Relaxed structures: MgGa2O4

One point defect at a time was put into MgGa2O4: O vacancy (next to 3 Ga and 1 Mg); H interstitial. The perfect cell has 28 atoms. Its lattice was held, and the atoms relaxed.

A neutral H interstitial in MgGa2O4 (Imma), 28-atom cell, relaxed in PBEsol (Quantum ESPRESSO):
29
Lattice="-5.8274 0 0 0 -5.9185 0 0 0 8.2624" pbc="T T T"
O -4.249 -4.448 0.047
O -4.251 -1.484 0.003
O -1.539 -4.484 0.056
Ga -0.013 -1.496 1.058
O -2.862 -3.055 1.982
Mg -1.426 -4.462 2.079
Mg -4.405 -4.242 2.061
H -4.05 -0.24 2.057
O -3.033 -0.076 2.067
O -5.701 -5.873 2.151
O -0.042 -2.979 2.177
Ga -2.836 -1.669 3.203
O -1.334 -4.471 4.104
O -4.429 -4.43 4.102
Ga -5.761 -5.913 4.176
Ga -5.81 -2.98 4.181
O -4.438 -1.516 4.177
O -1.284 -1.482 4.189
Ga -2.882 -4.442 5.219
O -5.81 -2.931 6.143
O -5.789 -0.072 6.132
Mg -4.351 -1.517 6.217
Mg -1.419 -1.491 6.219
O -2.894 -0.076 6.244
O -2.876 -2.919 6.297
Ga -5.807 -4.465 7.193
Ga -2.912 -5.901 8.162
Ga -2.878 -2.961 8.259
O -1.565 -1.458 8.261
